Relaxed structures: Ti3Pd3Ge2Si

The outermost plane of Ge on both faces of a (10-10) film of Ti3Pd3Ge2Si was replaced by Sn, Ta or Pt. The film has 18 atoms in its cell. They relaxed, at the in-plane lattice that an earlier step gave it.

A (10-10) film of Ti3Pd3Ge2Si, about 11 Å thick (on the ordered crystal's own axes), relaxed in PBEsol:
18
Lattice="3.644 0 0 0 6.5253 0 0 0 23.2944" pbc="T T F"
Ti 0 4.762 6.724
Ge 1.822 0.027 6.831
Pd 1.822 2.461 7.422
Ti 0 0.53 8.742
Si 0 3.194 8.803
Pd 1.822 4.874 8.805
Pd 1.822 2.436 10.289
Ge 1.822 6.506 10.661
Ti 0 4.574 11.142
Ti 0 1.312 12.153
Ge 1.822 3.243 12.634
Pd 1.822 5.699 13.005
Pd 1.822 1.611 14.49
Si 0 6.456 14.492
Ti 0 3.793 14.553
Pd 1.822 5.724 15.872
Ge 1.822 3.289 16.464
Ti 0 1.5 16.571

A (10-10) film of Ti3Pd3Ge2Si, about 11 Å thick (on the ordered crystal's own axes), with Sn for the outermost Ge, spin-polarized, relaxed in PBEsol:
18
Lattice="3.644 0 0 0 6.5253 0 0 0 22.848" pbc="T T F"
Sn 1.822 0.078 6.239
Ti 0 4.469 6.395
Pd 1.822 2.531 7.203
Pd 1.822 4.943 8.507
Ti 0 0.557 8.571
Si 0 3.241 8.655
Pd 1.822 2.441 10.058
Ge 1.822 6.511 10.438
Ti 0 4.593 10.938
Ti 0 1.33 11.91
Ge 1.822 3.248 12.41
Pd 1.822 5.703 12.79
Si 0 6.504 14.193
Pd 1.822 1.68 14.341
Ti 0 3.819 14.277
Pd 1.822 5.794 15.645
Ti 0 1.206 16.453
Sn 1.822 3.341 16.609

A (10-10) film of Ti3Pd3Ge2Si, about 11 Å thick (on the ordered crystal's own axes), with Ta for the outermost Ge, relaxed in PBEsol:
18
Lattice="3.644 0 0 0 6.5253 0 0 0 22.848" pbc="T T F"
Ti 0 4.613 6.425
Ta 1.822 0.09 6.475
Pd 1.822 2.532 7.129
Ti 0 0.468 8.498
Si 0 3.224 8.629
Pd 1.822 4.907 8.613
Pd 1.822 2.432 10.004
Ge 1.822 6.519 10.474
Ti 0 4.579 10.937
Ti 0 1.317 11.911
Ge 1.822 3.256 12.374
Pd 1.822 5.695 12.844
Pd 1.822 1.644 14.235
Si 0 6.486 14.219
Ti 0 3.731 14.35
Pd 1.822 5.795 15.719
Ti 0 1.35 16.423
Ta 1.822 3.353 16.373

A (10-10) film of Ti3Pd3Ge2Si, about 11 Å thick (on the ordered crystal's own axes), with Pt for the outermost Ge, spin-polarized, relaxed in PBEsol:
18
Lattice="3.644 0 0 0 6.5253 0 0 0 22.848" pbc="T T F"
Ti 0 4.839 6.548
Pt 1.822 0.018 6.606
Pd 1.822 2.574 7.125
Ti 0 0.512 8.564
Si 0 3.151 8.577
Pd 1.822 4.835 8.638
Pd 1.822 2.391 10.023
Ge 1.822 6.488 10.476
Ti 0 4.555 10.922
Ti 0 1.292 11.926
Ge 1.822 3.225 12.372
Pd 1.822 5.654 12.825
Pd 1.822 1.573 14.21
Ti 0 3.775 14.284
Si 0 6.413 14.271
Pd 1.822 5.837 15.723
Pt 1.822 3.281 16.242
Ti 0 1.576 16.3
